Relaxed structures: Ni2NBr

In Ni2NBr, every Ni atom was replaced by Cr, Mn, Cu or Zn. Each began in the structure of Ni2NBr, and the atoms and the lattice relaxed within its symmetry.

Cu2NBr (P3m1), held on the lattice of Ni2NBr, spin-polarized, relaxed in PBE (VASP):
{"group": "P3m1", "cell": {"a": 3.296, "c": 6.194}, "sites": [["Br", "1b", "1/3", "2/3", 0.8422], ["Cu", "1a", 0, 0, 0.096], ["Cu", "1b", "1/3", "2/3", 0.4299], ["N", "1a", 0, 0, 0.3925]]}
